Ba2N2Te (C2/m)

The starting structure is a calculated one from the Alexandria database (agm005930790).

The geometry is from r2SCAN (our DFT code, 500 eV cutoff) under symmetry constraints. Values from the hybrid HSE06 (our DFT code) and PBEsol (our DFT code) follow a separate relaxation.

Computing times, on virtual CPUs of a shared AMD EPYC server
Method | k-points | One run
r2SCAN (our DFT code) | 9×9×5 | 65 s on 1 CPU
r2SCAN (VASP) | 9×9×5 | not given
PBEsol (our DFT code) | 9×9×5 | 46 s on 1 CPU
MS-PBEl (VASP) | 9×9×5 | not given
r2SCAN+D3(BJ)-ATM (our DFT code) | 9×9×5 | 35 s on 1 CPU
HSE06 (our DFT code) | 9×9×5 | 45 s on 6 CPUs
HISS (our DFT code) | 9×9×5 | 39 s on 6 CPUs
One run is the wall time to compute the 5-atom cell from scratch, at fixed geometry with those k-points, plus any analysis of its bands, orbitals and charges, which differs between methods.

HSE06 tends to make a metal's bands too wide and its moments too large, so a GGA is often nearer to measurement. The density of states is a broadened average over interpolated bands, and can be 20% or more from the value at the Fermi level itself.

The crystal is monoclinic (C2/m). Its primitive cell in JSON:
{"lattice_angstrom": [[3.9876, -2.293, -0.0198], [3.9876, 2.293, -0.0198], [-3.2109, 0.0, 7.6677]], "species": ["N", "N", "Te", "Ba", "Ba"], "fractional": [[0.4493, 0.4493, 0.539], [0.5507, 0.5507, 0.461], [0.0, 0.0, 0.0], [0.2226, 0.2226, 0.7166], [0.7774, 0.7774, 0.2834]]}

Formation energy (eV/atom): r2SCAN gives −1.160, HSE06 gives −0.977, PBEsol gives −1.044
Volume per atom (Å³): r2SCAN gives 27.99, HSE06 gives 27.94, PBEsol gives 26.73
Bulk modulus (GPa): HSE06 gives 37, PBEsol gives 41
Density of states at E_F (states/eV per atom): r2SCAN gives 0.47, HSE06 gives 0.39, PBEsol gives 0.47
Shear modulus (GPa): HSE06 gives 18, PBEsol gives 21
Debye temperature from elasticity (K): HSE06 gives 206, PBEsol gives 221

It has no band gap in r2SCAN, and the states at the Fermi level are mainly N p. It has none in HSE06 either.

At 0 K, r2SCAN finds no imaginary vibration at the zone centre.